Ti5W3 (Cmmm)

Ti5W3 was derived from Ta5W3 (Cmmm) by replacing Ta by Ti.

Method
We optimised the atoms and lattice with plane-wave r2SCAN in our DFT code, keeping the symmetry. We then ran the hybrid HSE06 (our DFT code) on the result. For comparison we relaxed it with PBEsol (our DFT code) and the machine-learned potential PET-MAD-S 1.6.

Computing times, on virtual CPUs of a shared AMD EPYC server
Method | k-points | One run
r2SCAN (our DFT code) | 8×8×9 | 77 s on 1 CPU
PBEsol (our DFT code) | 8×8×9 | 60 s on 1 CPU
MS-PBEl (VASP) | 8×8×9 | not given
rSCAN (VASP) | 8×8×9 | not given
HSE06 (our DFT code) | 7×7×7 | 69 s on 6 CPUs
HSEsol (our DFT code) | 7×7×7 | 69 s on 6 CPUs
PET-MAD-S 1.6 | n/a | under 1 s on 1 CPU
One run is the wall time to compute the 8-atom cell from scratch, at fixed geometry with those k-points, plus any analysis of its bands, orbitals and charges, which differs between methods.

HSE06 tends to make a metal's bands too wide and its moments too large, so a GGA is often nearer to measurement. The density of states is a broadened average over interpolated bands, and can be 20% or more from the value at the Fermi level itself.

Structure
The crystal is orthorhombic (Cmmm). Its primitive cell in fractional coordinates:
a, b, c = 5.526, 5.526, 4.406 Å; α, β, γ = 90°, 90°, 105.89°
Ti 0 0 0
Ti 0 0.5 0
Ti 0.5 0 0
Ti 0.2801 0.2801 0.5
Ti 0.7199 0.7199 0.5
W 0.5 0.5 0
W 0.7734 0.2266 0.5
W 0.2266 0.7734 0.5

Properties
Formation energy (eV/atom): r2SCAN gives 0.078, PBEsol gives 0.048, PET-MAD-S 1.6 gives 0.038
Volume per atom (Å³): r2SCAN gives 16.18, PBEsol gives 15.70, PET-MAD-S 1.6 gives 16.28
Bulk modulus (GPa): PBEsol gives 180, PET-MAD-S 1.6 gives 161
Density of states at E_F (states/eV per atom): r2SCAN gives 1.14, HSE06 gives 0.78, PBEsol gives 1.52
Shear modulus (GPa): PBEsol gives 43, PET-MAD-S 1.6 gives 33
Debye temperature from elasticity (K): PBEsol gives 274, PET-MAD-S 1.6 gives 241

It has no band gap in r2SCAN, and the states at the Fermi level are mainly Ti d and W d. It has none in HSE06 or HSEsol either.

Stability
At 0 K, PET-MAD-S 1.6 finds no imaginary vibration in a supercell of 64 atoms. In r2SCAN it is unstable against its elements.